Crystal record: Nb4Al2CN (P-31m)

This crystal was modelled from Ta4Al2CN (P-3m1) by rearranging the C and N atoms into a pattern of space group P-31m, then replacing Ta by Nb.

r2SCAN: meta-GGA DFT (VASP), gave the structure
PET-OMat-S: machine-learned potential, relaxed for itself

Computing times, on virtual CPUs of a shared Intel Xeon server
Method | k-points | One run
r2SCAN (VASP) | 7×7×2 | 3.3 min on 8 CPUs
PET-OMat-S | n/a | under 1 s on 1 CPU
One run is the wall time to compute the 24-atom cell from scratch, at fixed geometry with those k-points, plus any analysis of its bands, orbitals and charges, which differs between methods.

The formation energy's elemental references include diamond-cubic C. The density of states is a broadened average over interpolated bands, and can be 20% or more from the value at the Fermi level itself.

The crystal is trigonal, P-31m (No. 162), with a = 5.333 Å, c = 13.944 Å. Its sites are C 2c (1/3, 2/3, 0), 1b (0, 0, 1/2); N 1a (0, 0, 0), 2d (1/3, 2/3, 1/2); Al 6k (0, 0.3334, 0.2502); Nb 6k (0, 0.6678, 0.0898), 6k (0, 0.3343, 0.5900).

Method | Formation energy (eV/atom) | Volume per atom (Å³) | Bulk modulus (GPa) | Density of states within 0.4 eV of E_F (states/eV per atom)
r2SCAN | −0.735 | 14.31 | n/a | 0.38
PET-OMat-S | −0.623 | 14.67 | 166 | n/a

It has no band gap in r2SCAN, and the states at the Fermi level are mainly Nb d.

At 0 K, PET-OMat-S finds no imaginary vibration at the zone centre.